Relaxed structures: Nb4InC2O

One point defect at a time was put into Nb4InC2O: Nb vacancy (6-fold site); In vacancy. The perfect cell has 32 atoms. Its lattice was held, and the atoms relaxed.

Nb4InC2O (P-6m2), relaxed in PBEsol (VASP):
{"group": "P-6m2", "cell": {"a": 3.154, "c": 12.442}, "sites": [["C", "2i", "2/3", "1/3", 0.286], ["In", "1a", 0, 0, 0], ["Nb", "2g", 0, 0, 0.3787], ["Nb", "2h", "1/3", "2/3", 0.1946], ["O", "1d", "1/3", "2/3", 0.5]]}

A neutral Nb vacancy (6-fold site) in Nb4InC2O (P-6m2), 32-atom cell, relaxed in r2SCAN (VASP):
{"group": "P3m1", "cell": {"a": 6.37, "c": 12.492}, "sites": [["C", "1b", "1/3", "2/3", "7/24"], ["C", "1b", "1/3", "2/3", 0.7184], ["C", "3d", 0.3312, 0.1656, 0.2912], ["C", "3d", 0.3318, 0.1659, 0.708], ["In", "1a", 0, 0, 0.0024], ["In", "3d", 0.0011, 0.5006, 0.9988], ["Nb", "1a", 0, 0, 0.6099], ["Nb", "1c", "2/3", "1/3", 0.187], ["Nb", "1c", "2/3", "1/3", 0.7994], ["Nb", "3d", 0.0144, 0.5072, 0.6192], ["Nb", "3d", 0.1635, 0.3271, 0.8021], ["Nb", "3d", 0.1643, 0.3286, 0.1987], ["Nb", "3d", 0.506, 0.012, 0.3796], ["O", "1c", "2/3", "1/3", 0.4979], ["O", "3d", 0.1785, 0.3571, 0.5073]]}

A neutral Nb vacancy (6-fold site) in Nb4InC2O (P-6m2), 32-atom cell, relaxed in PBEsol (VASP):
{"group": "P3m1", "cell": {"a": 6.308, "c": 12.442}, "sites": [["C", "1b", "1/3", "2/3", 0.2902], ["C", "1b", "1/3", "2/3", 0.7172], ["C", "3d", 0.3296, 0.1648, 0.2913], ["C", "3d", 0.331, 0.1655, 0.7091], ["In", "1a", 0, 0, 0.0019], ["In", "3d", 0.0005, 0.5003, 0.9991], ["Nb", "1a", 0, 0, 0.6098], ["Nb", "1c", "2/3", "1/3", 0.188], ["Nb", "1c", "2/3", "1/3", 0.7999], ["Nb", "3d", 0.0117, 0.5058, 0.6185], ["Nb", "3d", 0.1641, 0.3282, 0.8027], ["Nb", "3d", 0.1646, 0.3291, 0.198], ["Nb", "3d", 0.505, 0.01, 0.3802], ["O", "1c", "2/3", "1/3", 0.4972], ["O", "3d", 0.1779, 0.3557, 0.5068]]}

A neutral In vacancy in Nb4InC2O (P-6m2), 32-atom cell, relaxed in r2SCAN (VASP):
{"group": "P-6m2", "cell": {"a": 6.37, "c": 12.492}, "sites": [["C", "2h", "1/3", "2/3", 0.2747], ["C", "6n", 0.3379, 0.169, 0.2884], ["In", "3j", 0.5011, 0.0022, 0], ["Nb", "2g", 0, 0, 0.3772], ["Nb", "2i", "2/3", "1/3", 0.1953], ["Nb", "6n", 0.013, 0.5065, 0.3786], ["Nb", "6n", 0.1638, 0.3277, 0.1952], ["O", "1f", "2/3", "1/3", 0.5], ["O", "3k", 0.1692, 0.3385, 0.5]]}

A neutral In vacancy in Nb4InC2O (P-6m2), 32-atom cell, relaxed in PBEsol (VASP):
{"group": "P-6m2", "cell": {"a": 6.308, "c": 12.442}, "sites": [["C", "2h", "1/3", "2/3", 0.2776], ["C", "6n", 0.3359, 0.1679, 0.2869], ["In", "3j", 0.5011, 0.0021, 0], ["Nb", "2g", 0, 0, 0.378], ["Nb", "2i", "2/3", "1/3", 0.1951], ["Nb", "6n", 0.0088, 0.5044, 0.3792], ["Nb", "6n", 0.165, 0.33, 0.1949], ["O", "1f", "2/3", "1/3", 0.5], ["O", "3k", 0.169, 0.3381, 0.5]]}
